Relaxed structures: NaO4I

In NaO4I, one O atom in 16 was replaced by N or F. All runs used one cell of 24 atoms, in which the atoms and the lattice relaxed.

NaO4I (C2/c), relaxed in r2SCAN (VASP):
{"group": "C2/c", "cell": {"a": 7.496, "b": 11.766, "c": 5.3, "beta": 134.99}, "sites": [["I", "4e", 0, 0.3751, 0.75], ["Na", "4e", 0, 0.1252, 0.25], ["O", "8f", 0.1535, 0.2931, 0.6668], ["O", "8f", 0.2367, 0.4569, 0.1403]]}

NaO4I (C2/c), relaxed in LDA (CP2K):
{"group": "C2/c", "cell": {"a": 7.429, "b": 11.64, "c": 5.255, "beta": 134.98}, "sites": [["I", "4e", 0, 0.125, 0.75], ["Na", "4e", 0, 0.3749, 0.25], ["O", "8f", 0.1665, 0.21, 0.1601], ["O", "8f", 0.2437, 0.04, 0.827]]}

N substituting for O in NaO4I (C2/c), 1 in 16, spin-polarized, relaxed in r2SCAN (VASP):
24
Lattice="-2.6247 -2.5995 -5.9147 2.6343 2.6838 -5.9568 5.3338 -5.3582 0.0339" pbc="T T T"
O 1.275 -1.763 -9.859
O 4.112 -3.414 -9.843
Na 2.702 -5.227 -8.892
I 0.025 -2.573 -8.883
O 4.487 -1.314 -7.958
N 6.185 -4.017 -7.896
O 0.832 -3.842 -7.932
O -0.802 -1.33 -7.914
O 3.471 -3.895 -6.892
O 1.845 -1.368 -6.897
I 2.653 -2.632 -5.939
Na 5.294 -0.016 -5.949
I 2.634 2.648 -5.927
Na 5.315 -5.308 -5.817
O 1.398 -3.447 -4.98
O -1.36 -1.775 -4.989
O 3.913 -1.819 -4.981
O 6.739 -3.494 -4.875
O 3.93 -4.429 -3.898
O 1.396 -0.791 -3.93
Na 0.095 -2.685 -2.998
I 2.721 -5.281 -2.895
O 4.462 -4.222 -0.966
O 0.797 -1.294 -0.94

N substituting for O in NaO4I (C2/c), 1 in 16, spin-polarized, relaxed in PBEsol (VASP) (doubtful: it relaxed to a cell whose proportions differ from the given one's by over 8%):
24
Lattice="-2.6047 -2.5986 -5.8603 2.6691 2.713 -5.9396 5.3772 -5.4156 0.0222" pbc="T T T"
O 4.208 -3.444 -9.808
O 1.325 -1.74 -9.811
Na 2.763 -5.242 -8.853
I 0.077 -2.566 -8.82
O 0.892 -3.845 -7.863
O 4.551 -1.317 -7.913
N 6.302 -4.009 -7.838
O -0.773 -1.326 -7.839
O 3.546 -3.907 -6.872
O 1.888 -1.371 -6.885
I 2.698 -2.646 -5.915
Na 5.351 -0.017 -5.927
I 2.662 2.646 -5.906
Na 5.375 -5.355 -5.807
O 1.432 -3.467 -4.95
O -1.353 -1.774 -4.925
O 3.953 -1.812 -4.941
O 6.805 -3.554 -4.85
O 3.965 -4.442 -3.906
O 1.424 -0.8 -3.928
Na 0.117 -2.686 -2.97
I 2.78 -5.315 -2.864
O 4.488 -4.307 -0.999
O 0.825 -1.321 -0.938

F substituting for O in NaO4I (C2/c), 1 in 16, spin-polarized, relaxed in r2SCAN (VASP):
24
Lattice="-2.5992 -2.595 -5.8446 2.5806 2.7273 -5.8957 5.3534 -5.4965 0.0684" pbc="T T T"
Na 2.636 -2.595 -11.702
O 4.081 -3.399 -9.711
O 1.245 -1.758 -9.747
Na 2.72 -5.302 -8.81
I 0.03 -2.602 -8.758
I 5.281 -2.589 -8.652
O 4.428 -1.171 -7.923
F 6.187 -4.396 -7.788
O 0.882 -3.852 -7.82
O -0.825 -1.379 -7.79
O 3.558 -3.852 -6.834
O 1.843 -1.382 -6.797
I 2.66 -2.65 -5.859
I 2.591 2.68 -5.855
Na -0.001 0.036 -5.841
O 1.421 -3.512 -4.928
O 3.915 -1.858 -4.877
O -1.345 -1.782 -4.878
O 6.692 -3.612 -4.805
O 1.392 -0.835 -3.889
O 3.93 -4.578 -3.841
Na 0.039 -2.677 -2.946
O 4.463 -4.375 -0.901
O 0.823 -1.302 -0.919

F substituting for O in NaO4I (C2/c), 1 in 16, spin-polarized, relaxed in PBEsol (VASP):
24
Lattice="-2.6071 -2.6116 -5.8188 2.5878 2.7458 -5.8698 5.3932 -5.5562 0.0685" pbc="T T T"
Na 2.666 -2.63 -11.649
O 4.107 -3.434 -9.682
O 1.249 -1.761 -9.716
Na 2.749 -5.35 -8.779
I 0.037 -2.625 -8.716
I 5.316 -2.625 -8.605
O 4.454 -1.206 -7.857
O 0.908 -3.878 -7.769
F 6.226 -4.426 -7.733
O -0.84 -1.403 -7.738
O 3.601 -3.868 -6.826
O 1.841 -1.393 -6.786
I 2.68 -2.665 -5.844
Na -0.009 0.043 -5.808
I 2.601 2.681 -5.836
O 1.445 -3.548 -4.9
O 6.741 -3.676 -4.767
O 3.934 -1.864 -4.844
O -1.361 -1.785 -4.849
O 1.407 -0.858 -3.883
O 3.953 -4.611 -3.837
Na 0.048 -2.704 -2.918
O 4.474 -4.465 -0.929
O 0.847 -1.325 -0.926
